Relaxed structures: Zr6InAl

In Zr6InAl, one Al atom in 4 was replaced by Ga or Ge. All runs used one cell of 32 atoms, in which the atoms and the lattice relaxed.

Zr6InAl (Pm-3), relaxed in vdW-DF3-opt1 (Quantum ESPRESSO):
{"group": "Pm-3", "cell": {"a": 5.535}, "sites": [["Al", "1b", 0.5, 0.5, 0.5], ["In", "1a", 0, 0, 0], ["Zr", "6f", 0, 0.5, 0.2525]]}

Zr6InAl (Pm-3), relaxed in r2SCAN+D3(BJ)-ATM+SOC (our DFT code):
{"group": "Pm-3", "cell": {"a": 5.571}, "sites": [["Al", "1b", 0.5, 0.5, 0.5], ["In", "1a", 0, 0, 0], ["Zr", "6f", 0, 0.5, 0.2526]]}

Zr6InAl (Pm-3), relaxed in HSE06 (our DFT code):
{"group": "Pm-3", "cell": {"a": 5.587}, "sites": [["Al", "1b", 0.5, 0.5, 0.5], ["In", "1a", 0, 0, 0], ["Zr", "6f", 0, 0.5, 0.2522]]}

Ga substituting for Al in Zr6InAl (Pm-3), 1 in 4, relaxed in r2SCAN (our DFT code):
{"group": "Im-3", "cell": {"a": 11.177}, "sites": [["Al", "6b", 0, 0, 0.5], ["Ga", "2a", 0, 0, 0], ["In", "8c", 0.25, 0.25, 0.25], ["Zr", "24g", 0, 0.1234, 0.2496], ["Zr", "24g", 0, 0.376, 0.2498]]}

Ga substituting for Al in Zr6InAl (Pm-3), 1 in 4, relaxed in PBEsol (our DFT code):
{"group": "Im-3", "cell": {"a": 11.043}, "sites": [["Al", "6b", 0, 0, 0.5], ["Ga", "2a", 0, 0, 0], ["In", "8c", 0.25, 0.25, 0.25], ["Zr", "24g", 0, 0.1235, 0.2492], ["Zr", "24g", 0, 0.3761, 0.2498]]}

Ga substituting for Al in Zr6InAl (Pm-3), 1 in 4, relaxed in vdW-DF3-opt1 (Quantum ESPRESSO):
{"group": "Im-3", "cell": {"a": 11.059}, "sites": [["Al", "6b", 0, 0, 0.5], ["Ga", "2a", 0, 0, 0], ["In", "8c", 0.25, 0.25, 0.25], ["Zr", "24g", 0, 0.1235, 0.2493], ["Zr", "24g", 0, 0.3761, 0.2498]]}

Ga substituting for Al in Zr6InAl (Pm-3), 1 in 4, relaxed in r2SCAN+D3(BJ)-ATM+SOC (our DFT code):
{"group": "Im-3", "cell": {"a": 11.132}, "sites": [["Al", "6b", 0, 0, 0.5], ["Ga", "2a", 0, 0, 0], ["In", "8c", 0.25, 0.25, 0.25], ["Zr", "24g", 0, 0.1233, 0.2496], ["Zr", "24g", 0, 0.3761, 0.2498]]}

Ga substituting for Al in Zr6InAl (Pm-3), 1 in 4, relaxed in HSE06 (our DFT code):
{"group": "Im-3", "cell": {"a": 11.166}, "sites": [["Al", "6b", 0, 0, 0.5], ["Ga", "2a", 0, 0, 0], ["In", "8c", 0.25, 0.25, 0.25], ["Zr", "24g", 0, 0.1235, 0.2498], ["Zr", "24g", 0, 0.3758, 0.2498]]}

Ge substituting for Al in Zr6InAl (Pm-3), 1 in 4, relaxed in r2SCAN (our DFT code):
{"group": "Im-3", "cell": {"a": 11.172}, "sites": [["Al", "6b", 0, 0, 0.5], ["Ge", "2a", 0, 0, 0], ["In", "8c", 0.25, 0.25, 0.25], ["Zr", "24g", 0, 0.1237, 0.2483], ["Zr", "24g", 0, 0.3762, 0.2499]]}

Ge substituting for Al in Zr6InAl (Pm-3), 1 in 4, relaxed in PBEsol (our DFT code):
{"group": "Im-3", "cell": {"a": 11.038}, "sites": [["Al", "6b", 0, 0, 0.5], ["Ge", "2a", 0, 0, 0], ["In", "8c", 0.25, 0.25, 0.25], ["Zr", "24g", 0, 0.1237, 0.2478], ["Zr", "24g", 0, 0.3762, 0.2501]]}

Ge substituting for Al in Zr6InAl (Pm-3), 1 in 4, relaxed in vdW-DF3-opt1 (Quantum ESPRESSO):
{"group": "Im-3", "cell": {"a": 11.054}, "sites": [["Al", "6b", 0, 0, 0.5], ["Ge", "2a", 0, 0, 0], ["In", "8c", 0.25, 0.25, 0.25], ["Zr", "24g", 0, 0.1237, 0.2479], ["Zr", "24g", 0, 0.3762, 0.2501]]}

Ge substituting for Al in Zr6InAl (Pm-3), 1 in 4, relaxed in r2SCAN+D3(BJ)-ATM+SOC (our DFT code):
{"group": "Im-3", "cell": {"a": 11.126}, "sites": [["Al", "6b", 0, 0, 0.5], ["Ge", "2a", 0, 0, 0], ["In", "8c", 0.25, 0.25, 0.25], ["Zr", "24g", 0, 0.1236, 0.2483], ["Zr", "24g", 0, 0.3762, 0.2499]]}

Ge substituting for Al in Zr6InAl (Pm-3), 1 in 4, relaxed in HSE06 (our DFT code):
{"group": "Im-3", "cell": {"a": 11.158}, "sites": [["Al", "6b", 0, 0, 0.5], ["Ge", "2a", 0, 0, 0], ["In", "8c", 0.25, 0.25, 0.25], ["Zr", "24g", 0, 0.124, 0.2475], ["Zr", "24g", 0, 0.3762, 0.2499]]}
